Relaxed structures: Pb3SnS4

In Pb3SnS4, one S atom in 16 (site 2 of 3) was replaced by N or Se. All runs used one cell of 32 atoms, in which the atoms and the lattice relaxed.

Pb3SnS4 (Pmn21), relaxed in r2SCAN:
{"group": "Pmn2_1", "cell": {"a": 11.89, "b": 6.018, "c": 5.973}, "sites": [["Pb", "2a", 0, 0.2417, 0.0029], ["Pb", "4b", 0.2499, 0.758, 0.9961], ["S", "2a", 0, 0.196, 0.4845], ["S", "2a", 0, 0.7672, 0.954], ["S", "4b", 0.2491, 0.7674, 0.5019], ["Sn", "2a", 0, 0.7628, 0.5104]]}

N substituting for S (site 2 of 3) in Pb3SnS4 (Pmn21), 1 in 16, relaxed in r2SCAN:
32
Lattice="0 -5.9125 -5.9263 0 6.006 -6.02 11.7711 0 0" pbc="T T T"
S 5.886 1.521 -9.235
S 0 1.289 -9.094
Pb 5.886 -1.411 -9
Pb 2.946 1.546 -9.013
Pb 8.825 1.546 -9.013
S 2.9 -1.399 -8.878
S 8.871 -1.399 -8.878
Sn 0 -1.315 -8.863
N 0 4.95 -6.555
S 0 -1.248 -6.297
S 5.886 -1.182 -6.061
Pb 2.435 4.567 -6.057
Pb 9.336 4.567 -6.057
S 5.886 4.717 -6.068
Pb 0 -4.64 -6.017
Pb 2.955 -1.433 -5.982
Pb 8.816 -1.433 -5.982
Pb 0 1.495 -6.028
Sn 5.886 -4.625 -5.873
S 2.977 -4.545 -5.89
S 8.794 -4.545 -5.89
S 2.969 1.424 -5.935
Sn 5.886 1.445 -5.934
S 8.802 1.424 -5.935
S 5.886 1.471 -3.277
S 0 1.301 -3.174
Pb 2.961 1.528 -3.049
Pb 8.81 1.528 -3.049
S 2.879 -1.448 -2.911
S 8.892 -1.448 -2.911
Pb 5.886 -1.464 -2.844
Sn 0 -1.278 -2.634

N substituting for S (site 2 of 3) in Pb3SnS4 (Pmn21), 1 in 16, relaxed in PBEsol:
32
Lattice="0 -5.7955 -5.8439 0 5.8359 -5.885 11.6518 0 0" pbc="T T T"
S 5.826 1.48 -8.971
S 0 1.418 -8.855
S 2.858 -1.412 -8.779
Pb 5.826 -1.429 -8.832
S 8.793 -1.412 -8.779
Pb 2.914 1.474 -8.826
Pb 8.738 1.474 -8.826
Sn 0 -1.371 -8.695
N 0 4.584 -6.352
S 0 -1.309 -6.122
Pb 0 -4.649 -5.925
S 2.967 -4.381 -5.887
S 8.685 -4.381 -5.887
Pb 2.899 -1.454 -5.858
Pb 8.753 -1.454 -5.858
S 5.826 -1.272 -5.921
Sn 5.826 1.443 -5.86
Pb 0 1.532 -5.921
S 2.957 1.454 -5.906
S 8.695 1.454 -5.906
Pb 2.508 4.37 -5.901
Pb 9.143 4.37 -5.901
S 5.826 4.495 -5.93
Sn 5.826 -4.486 -5.836
S 5.826 1.461 -3.114
S 0 1.42 -3.016
Pb 2.918 1.464 -2.958
Pb 8.733 1.464 -2.958
Pb 5.826 -1.452 -2.869
S 2.859 -1.432 -2.92
S 8.793 -1.432 -2.92
Sn 0 -1.383 -2.597

Se substituting for S (site 2 of 3) in Pb3SnS4 (Pmn21), 1 in 16, relaxed in r2SCAN:
32
Lattice="0 -6.0429 -5.989 0 6.0214 -5.9675 11.9194 0 0" pbc="T T T"
S 5.96 1.382 -9.241
S 2.968 -1.414 -8.982
S 8.951 -1.414 -8.982
S 0 1.176 -9.039
Pb 2.979 1.44 -8.978
Pb 8.94 1.44 -8.978
Pb 5.96 -1.456 -8.946
Sn 0 -1.439 -8.892
S 0 -1.46 -6.216
Se 0 4.547 -6.165
S 5.96 -1.181 -6.078
S 5.96 4.867 -6.073
S 2.991 -4.644 -5.999
S 8.928 -4.644 -5.999
Pb 0 -4.537 -5.958
Pb 2.985 -1.468 -5.992
Pb 8.934 -1.468 -5.992
Pb 0 1.418 -5.959
S 2.993 1.381 -5.989
S 8.926 1.381 -5.989
Pb 3.028 4.561 -5.973
Pb 8.891 4.561 -5.973
Sn 5.96 -4.593 -5.923
Sn 5.96 1.425 -5.912
S 5.96 1.392 -3.265
S 0 1.185 -3.068
Sn 0 -1.427 -2.99
S 2.968 -1.404 -3.01
Pb 5.96 -1.445 -2.979
S 8.951 -1.404 -3.01
Pb 2.978 1.447 -2.999
Pb 8.941 1.447 -2.999

Se substituting for S (site 2 of 3) in Pb3SnS4 (Pmn21), 1 in 16, relaxed in PBEsol:
32
Lattice="0 -5.9008 -5.8832 0 5.8873 -5.8697 11.7794 0 0" pbc="T T T"
S 5.89 1.431 -8.993
S 0 1.296 -8.864
S 2.907 -1.455 -8.848
Pb 5.89 -1.463 -8.835
S 8.872 -1.455 -8.848
Sn 0 -1.41 -8.79
Pb 2.945 1.462 -8.832
Pb 8.835 1.462 -8.832
S 0 -1.461 -5.98
Se 0 4.425 -5.96
S 2.985 -4.461 -5.914
Sn 5.89 -4.48 -5.856
S 8.794 -4.461 -5.914
Pb 0 -4.395 -5.896
Pb 2.952 -1.479 -5.898
Pb 8.827 -1.479 -5.898
S 5.89 -1.308 -5.927
Pb 0 1.413 -5.892
S 2.987 1.427 -5.908
S 8.793 1.427 -5.908
Pb 2.993 4.412 -5.889
Pb 8.786 4.412 -5.889
S 5.89 4.598 -5.922
Sn 5.89 1.401 -5.849
S 5.89 1.438 -3.119
Pb 5.89 -1.457 -2.967
Sn 0 -1.403 -2.992
S 2.908 -1.448 -2.976
S 8.872 -1.448 -2.976
S 0 1.303 -2.992
Pb 2.945 1.467 -2.955
Pb 8.835 1.467 -2.955
